Computed properties of Mg3RhCu2In3 (P-62m)

The starting structure is a calculated one from the Alexandria database (agm004504464).

How was it computed?
Structure relaxed by r2SCAN in our DFT code. Relaxed separately: PBEsol (our DFT code) and the machine-learned potential MACE-MPA-0.

Computing times, on virtual CPUs of a shared AMD EPYC server
Method | k-points | One run
r2SCAN (our DFT code) | 5×5×11 | 74 s on 1 CPU
r2SCAN (VASP) | 5×5×11 | not given
PBEsol (our DFT code) | 5×5×11 | 39 s on 1 CPU
r2SCAN (our DFT code, second run) | 5×5×11 | 42 s on 1 CPU
HSE06 (our DFT code) | 5×5×10 | 97 s on 8 CPUs
HISS (our DFT code) | 5×5×10 | 3 min on 8 CPUs
MACE-MPA-0 | n/a | under 1 s on 1 CPU
One run is the wall time to compute the 9-atom cell from scratch, at fixed geometry with those k-points, plus any analysis of its bands, orbitals and charges, which differs between methods.

The density of states is a broadened average over interpolated bands, and can be 20% or more from the value at the Fermi level itself.

What does the calculation predict?
Property | r2SCAN | PBEsol | MACE-MPA-0
Formation energy (eV/atom) | −0.184 | −0.162 | −0.184
Volume per atom (Å³) | 17.95 | 17.74 | 18.58
Bulk modulus (GPa) | n/a | 73 | 61
Density of states at E_F (states/eV per atom) | 0.34 | 0.36 | n/a
Highest phonon at Γ (cm⁻¹) | n/a | 281 | 256

It has no band gap in r2SCAN. It has none in HSE06 or HISS either. With 7×7×14 k-points in place of 5×5×11, r2SCAN gives a density of states at E_F of 0.31 states/eV per atom.

What is known of its stability?
At 0 K, PBEsol finds no imaginary vibration at the zone centre, though MACE-MPA-0 finds it unstable, with imaginary vibration in a supercell of 36 atoms (down to 51i cm⁻¹).

Where are the atoms?
The crystal is hexagonal (P-62m). Its primitive cell in fractional coordinates:
a, b, c = 7.638, 7.638, 3.197 Å; α, β, γ = 90°, 90°, 120°
Mg 0 0.726 0
Mg 0.726 0 0
Mg 0.274 0.274 0
Cu 0.6667 0.3333 0
Cu 0.3333 0.6667 0
Rh 0 0 0.5
In 0 0.3765 0.5
In 0.3765 0 0.5
In 0.6235 0.6235 0.5